Zr3Pt4P4 (I-42m)

This crystal was built from Zr3Pt4Sb4 (I-42m) by replacing Sb by P.

We optimised the atoms and lattice with plane-wave r2SCAN in our DFT code, keeping the symmetry. We then ran the hybrid HSE06 (VASP) on the result. For comparison we relaxed it with PBEsol (our DFT code).

Computing times, on virtual CPUs of a shared AMD EPYC server
Method | k-points | One run
r2SCAN (our DFT code) | 5×5×5 | 55 s on 1 CPU
PBEsol (our DFT code) | 5×5×5 | 32 s on 1 CPU
GLLB-SC (GPAW) | 5×5×5 | not given
HSE06 (VASP) | 3×3×3 | not given
HISS (our DFT code) | 3×3×3 | 1.8 min on 1 CPU
One run is the wall time to compute the 11-atom cell from scratch, at fixed geometry with those k-points, plus any analysis of its bands, orbitals and charges, which differs between methods. Semilocal runs correct the energies, forces and stresses of HISS (our DFT code) for a coarse k-mesh, and a single run's time leaves them out.

A machine-learned potential finds that this structure, once disturbed, distorts and gains at least 129 meV per atom. Spin-orbit coupling is left out of the properties listed below, though the crystal holds Pt. The formation energy's elemental references include orthorhombic P.

The crystal is tetragonal (I-42m). Its primitive cell in POSCAR format:
Zr3Pt4P4
1.0
-3.0118 3.0118 5.8947
3.0118 -3.0118 5.8947
3.0118 3.0118 -5.8947
Zr P Pt
3 4 4
Direct
0 0 0
0.25 0.75 0.5
0.75 0.25 0.5
0 0.5 0.5
0.5 0 0.5
0.2574 0.2574 0
0.7426 0.7426 0
0.8753 0.3766 0
0.6234 0.6234 0.4987
0.3766 0.8753 0
0.1247 0.1247 0.5013

Property | r2SCAN | HSE06 | PBEsol
Band gap (eV) | 0.85 | 1.26 | 0.60
Formation energy (eV/atom) | −0.915 | n/a | −0.814
Volume per atom (Å³) | 19.44 | n/a | 19.02
Bulk modulus (GPa) | n/a | n/a | 133
Harmonic-mean electron mass (m_e) | 0.246 | n/a | 0.220

In r2SCAN the gap is direct; the conduction edge is mainly P s and Pt s. The hybrid HISS in our DFT code disagrees on the harmonic-mean electron mass, giving 0.521 m_e. The machine-learned potential PET-OMAD-S disagrees on the volume per atom, giving 17.23 Å³.

At 0 K, PBEsol finds no imaginary vibration at the zone centre, though the machine-learned potential PET-OMAD-S finds it unstable, with imaginary vibration at the zone centre (down to 42i cm⁻¹).